Magnetic moments of Co2GaO4 (I41/amd)

The starting structure is that of V2AlO4 (I41/amd), with V replaced by Co, and Al replaced by Ga.

VASP relaxed the atoms and the lattice in PBE+U, with PBE PAW potentials (O, Co, Ga_d), a 520 eV cutoff, Gaussian smearing of 0.05 eV, U = 3.32 eV on Co d and 5×5×5 k-points along the computed cell's own vectors. r2SCAN was run once at that geometry, with no U, from the same starting spins. The spins are collinear and spin–orbit coupling is left out, so no moment has an orbital part. An atom's moment is the part within a sphere round it, so the atoms' moments needn't add up to the cell's. In a test, such moments on V to Ni lay typically 0.2 to 0.4 μB from measured ordered moments. In a test, a search of spin orders like the one below ended with antiparallel spins for three in four known antiferromagnets, and with parallel ones for seven in eight ferromagnets.

Computing times, on virtual CPUs of a shared server
Method | k-points | Work | Runs | Total CPU time
PBE+U (VASP) | 5×5×5 | 1 cell of 14 atoms, relaxed | 27 | 10 h
r2SCAN (VASP) | 5×5×5 | 1 cell of 14 atoms, fixed geometry | 1 | 22 min
A total includes any relaxation, mostly from another method's geometry, and further runs for band edges, spin states, other properties or references, whose cells and meshes can differ.

A machine-learned potential finds that the relaxed structure, once disturbed, distorts and gains about 23 meV per atom or more. In a metal, r2SCAN tends to overstate moments. The PBE+U formation energy is against the pure elements, each relaxed by the same method but with no U on Co. It includes the fitted corrections of Wang et al. (2021) that the Materials Project uses: −0.687 eV for each O and −1.638 eV for each Co. In a test on known compounds, such values lay typically 0.05 eV per atom from measured enthalpies, and over 0.18 in one case of ten. It doesn't show whether the crystal is stable against other compounds.

The crystal is tetragonal (I41/amd). Its 14-atom cell in extended XYZ format, in Å:
14
Lattice="-2.9439 2.9439 4.2461 2.9439 -2.9439 4.2461 2.9439 2.9439 -4.2461" pbc="T T T"
O 2.944 -1.522 3.249
O 1.422 2.944 1.126
O 2.944 1.422 -1.126
O 1.522 0 5.373
O 4.466 0 0.997
O 0 1.522 3.12
O 2.944 1.522 3.249
O 1.422 0 0.997
Co 1.472 2.944 3.185
Co -1.472 2.944 3.185
Co 0 1.472 1.062
Co 0 4.416 1.062
Ga 2.944 0 2.123
Ga 0 0 4.246

Spin moments in μB, in the same order of atoms:
PBE+U: 0.07 −0.07 0.07 −0.07 −0.07 0.07 0.07 −0.07 2.94 2.94 −2.94 −2.94 0.00 0.00
r2SCAN: 0.08 −0.08 0.08 −0.08 −0.08 0.08 0.08 −0.08 2.90 2.90 −2.90 −2.90 0.00 0.00

Property | Method and value
Net spin moment of the 14-atom cell | PBE+U gives 0.00 μB, r2SCAN gives 0.00 μB
Formation energy | PBE+U gives −1.621 eV/atom
Volume | PBE+U gives 10.51 Å³ per atom

In PBE+U the state given has antiparallel spins that cancel, and no gap or one of under 0.1 eV. Its spins started with sizes of 4 μB on Co. The crystal was first relaxed from a start with parallel spins, and two other patterns of signs were then tried at that geometry. The lower lay 100 meV per atom of Co below the first state, so it was relaxed in its turn and is the one given. The first had parallel spins, with a net moment of 14.00 μB for this cell. An order that wasn't tried may lie lower. The same was done from low starting moments on Co, which ended 51 meV per atom higher, with up to 1.0 μB on Co. The relaxation kept the symmetry of the atoms and their starting spins. Any distortions of under 0.02 Å were then averaged out.